Relaxed structures: PbCdSSe

In PbCdSSe, every Cd atom was replaced by Mg, Zn or Hg. Each began in the structure of PbCdSSe, and the atoms and the lattice relaxed within its symmetry.

PbCdSSe (Pmm2), unstable to distortion according to a learned potential, relaxed in PBEsol (VASP):
{"group": "Pmm2", "cell": {"a": 4.205, "b": 5.658, "c": 4.249}, "sites": [["Cd", "1d", 0.5, 0.5, 0.849], ["Pb", "1a", 0, 0, 0.2333], ["S", "1b", 0, 0.5, 0.2017], ["Se", "1c", 0.5, 0, 0.716]]}

PbMgSSe (Pmm2), unstable to distortion according to a learned potential, relaxed in PBEsol (VASP):
{"group": "Pmm2", "cell": {"a": 4.144, "b": 5.613, "c": 4.288}, "sites": [["Mg", "1d", 0.5, 0.5, 0.8446], ["Pb", "1a", 0, 0, 0.247], ["S", "1b", 0, 0.5, 0.1682], ["Se", "1c", 0.5, 0, 0.7401]]}

PbZnSSe (Pmm2), unstable to distortion according to a learned potential, relaxed in PBEsol (VASP):
{"group": "Pmm2", "cell": {"a": 4.082, "b": 5.489, "c": 4.451}, "sites": [["Pb", "1a", 0, 0, 0.2647], ["S", "1b", 0, 0.5, 0.1135], ["Se", "1c", 0.5, 0, 0.742], ["Zn", "1d", 0.5, 0.5, 0.8798]]}

PbZnSSe (Pmm2), held on the lattice of PbCdSSe, relaxed in PBEsol (VASP):
{"group": "Pmm2", "cell": {"a": 4.205, "b": 5.658, "c": 4.248}, "sites": [["Pb", "1a", 0, 0, 0.2499], ["S", "1b", 0, 0.5, 0.1149], ["Se", "1c", 0.5, 0, 0.7456], ["Zn", "1d", 0.5, 0.5, 0.8896]]}
